Relaxed structures: Ga3AlN2P2

The amount of C in Ga3AlN2P2 was varied, by putting it in place of one N atom (next to 4 Ga) in cells of 32 and 16 atoms. In each cell the atoms and the lattice relaxed.

Ga3AlN2P2 (R3m), relaxed in PBEsol:
{"group": "R3m", "cell": {"a": 3.507, "c": 34.914}, "sites": [["Al", "3a", 0, 0, 0.4925], ["Ga", "3a", 0, 0, 0.2551], ["Ga", "3a", 0, 0, 0.7556], ["Ga", "3a", 0, 0, 0.9936], ["N", "3a", 0, 0, 0.4384], ["N", "3a", 0, 0, 0.9379], ["P", "3a", 0, 0, 0.1882], ["P", "3a", 0, 0, 0.6886]]}

Ga3AlN2P2 (R3m), relaxed in HISS:
{"group": "R3m", "cell": {"a": 3.492, "c": 34.66}, "sites": [["Al", "3a", 0, 0, 0.4927], ["Ga", "3a", 0, 0, 0.2549], ["Ga", "3a", 0, 0, 0.7554], ["Ga", "3a", 0, 0, 0.9938], ["N", "3a", 0, 0, 0.4387], ["N", "3a", 0, 0, 0.938], ["P", "3a", 0, 0, 0.188], ["P", "3a", 0, 0, 0.6885]]}

Ga3AlN2P2 (R3m), relaxed in HSE06:
{"group": "R3m", "cell": {"a": 3.517, "c": 34.862}, "sites": [["Al", "3a", 0, 0, 0.4927], ["Ga", "3a", 0, 0, 0.2549], ["Ga", "3a", 0, 0, 0.7556], ["Ga", "3a", 0, 0, 0.9937], ["N", "3a", 0, 0, 0.4387], ["N", "3a", 0, 0, 0.9379], ["P", "3a", 0, 0, 0.1879], ["P", "3a", 0, 0, 0.6885]]}

C substituting for N (next to 4 Ga) in Ga3AlN2P2 (R3m), 12.5% C, relaxed in r2SCAN:
{"group": "R3m", "cell": {"a": 6.988, "c": 35.251}, "sites": [["Al", "3a", 0, 0, 0.4917], ["Al", "9b", 0.0017, 0.5008, 0.4922], ["C", "3a", 0, 0, 0.938], ["Ga", "3a", 0, 0, 0.2553], ["Ga", "3a", 0, 0, 0.7552], ["Ga", "3a", 0, 0, 0.9933], ["Ga", "9b", 0.0014, 0.5007, 0.9927], ["Ga", "9b", 0.1673, 0.3347, 0.0888], ["Ga", "9b", 0.1703, 0.3407, 0.5891], ["N", "3a", 0, 0, 0.4386], ["N", "9b", 0.0004, 0.5002, 0.4387], ["N", "9b", 0.0006, 0.5003, 0.9379], ["P", "3a", 0, 0, 0.1882], ["P", "3a", 0, 0, 0.6884], ["P", "9b", 0.0025, 0.5013, 0.1883], ["P", "9b", 0.1668, 0.3336, 0.0227]]}

C substituting for N (next to 4 Ga) in Ga3AlN2P2 (R3m), 12.5% C, relaxed in PBEsol:
{"group": "R3m", "cell": {"a": 6.962, "c": 35.302}, "sites": [["Al", "3a", 0, 0, 0.5086], ["Al", "9b", 0.1677, 0.3354, 0.8413], ["C", "3a", 0, 0, 0.062], ["Ga", "3a", 0, 0, 0.0069], ["Ga", "3a", 0, 0, 0.2448], ["Ga", "3a", 0, 0, 0.7446], ["Ga", "9b", 0.0012, 0.5006, 0.2445], ["Ga", "9b", 0.007, 0.5035, 0.744], ["Ga", "9b", 0.1675, 0.3349, 0.3407], ["N", "3a", 0, 0, 0.5617], ["N", "9b", 0.1668, 0.3336, 0.3956], ["N", "9b", 0.1669, 0.3337, 0.8949], ["P", "3a", 0, 0, 0.3115], ["P", "3a", 0, 0, 0.8115], ["P", "9b", 0.0001, 0.5001, 0.3105], ["P", "9b", 0.1681, 0.3362, 0.1447]]}

C substituting for N (next to 4 Ga) in Ga3AlN2P2 (R3m), 12.5% C, relaxed in HSE06:
{"group": "R3m", "cell": {"a": 6.979, "c": 35.316}, "sites": [["Al", "3a", 0, 0, 0.5084], ["Al", "9b", 0.1676, 0.3351, 0.8412], ["C", "3a", 0, 0, 0.0621], ["Ga", "3a", 0, 0, 0.0069], ["Ga", "3a", 0, 0, 0.2445], ["Ga", "3a", 0, 0, 0.7448], ["Ga", "9b", 0.0013, 0.5006, 0.2442], ["Ga", "9b", 0.0071, 0.5036, 0.7442], ["Ga", "9b", 0.1674, 0.3348, 0.3408], ["N", "3a", 0, 0, 0.5614], ["N", "9b", 0.1669, 0.3337, 0.8946], ["N", "9b", 0.167, 0.334, 0.3955], ["P", "3a", 0, 0, 0.3114], ["P", "3a", 0, 0, 0.8119], ["P", "9b", 0.0004, 0.5002, 0.3104], ["P", "9b", 0.168, 0.3359, 0.1452]]}

C substituting for N (next to 4 Ga) in Ga3AlN2P2 (R3m), 25% C, relaxed in r2SCAN:
16
Lattice="-1.7452 3.0227 0 1.7452 3.0227 0 0 -2.0151 -23.6399" pbc="T T T"
P 0 2.015 -22.892
Ga 0 2.015 -20.54
N 0 0 -19.981
Al 0 0 -18.087
P 0 4.03 -17.006
Ga 0 4.03 -14.541
C 0 2.015 -14.029
Ga 0 2.015 -12.083
P 0 0 -10.948
Ga 0 0 -8.621
N 0 4.03 -8.01
Al 0 4.03 -6.138
P 0 2.015 -5.106
Ga 0 2.015 -2.776
N 0 0 -2.198
Ga 0 0 -0.254

C substituting for N (next to 4 Ga) in Ga3AlN2P2 (R3m), 25% C, relaxed in PBEsol:
16
Lattice="-1.7366 3.008 0 1.7366 3.008 0 0 -2.0053 -23.7081" pbc="T T T"
P 0 2.005 -22.948
Ga 0 2.005 -20.593
N 0 0 -20.046
Al 0 0 -18.146
P 0 4.011 -17.031
Ga 0 4.011 -14.558
C 0 2.005 -14.079
Ga 0 2.005 -12.134
P 0 0 -10.979
Ga 0 0 -8.651
N 0 4.011 -8.047
Al 0 4.011 -6.172
P 0 2.005 -5.11
Ga 0 2.005 -2.775
N 0 0 -2.207
Ga 0 0 -0.262

C substituting for N (next to 4 Ga) in Ga3AlN2P2 (R3m), 25% C, relaxed in HISS:
16
Lattice="-1.7316 2.9993 0 1.7316 2.9993 0 0 -1.9995 -23.5602" pbc="T T T"
P 0 2 -22.82
Ga 0 2 -20.484
N 0 0 -19.926
Al 0 0 -18.045
P 0 3.999 -16.951
Ga 0 3.999 -14.482
C 0 2 -13.974
Ga 0 2 -12.045
P 0 0 -10.894
Ga 0 0 -8.576
N 0 3.999 -7.975
Al 0 3.999 -6.111
P 0 2 -5.087
Ga 0 2 -2.77
N 0 0 -2.191
Ga 0 0 -0.262

C substituting for N (next to 4 Ga) in Ga3AlN2P2 (R3m), 25% C, relaxed in HSE06:
16
Lattice="-1.7426 3.0183 0 1.7426 3.0183 0 0 -2.0122 -23.7025" pbc="T T T"
P 0 2.012 -22.953
Ga 0 2.012 -20.598
N 0 0 -20.043
Al 0 0 -18.151
P 0 4.024 -17.055
Ga 0 4.024 -14.566
C 0 2.012 -14.067
Ga 0 2.012 -12.122
P 0 0 -10.96
Ga 0 0 -8.625
N 0 4.024 -8.022
Al 0 4.024 -6.15
P 0 2.012 -5.121
Ga 0 2.012 -2.787
N 0 0 -2.209
Ga 0 0 -0.265
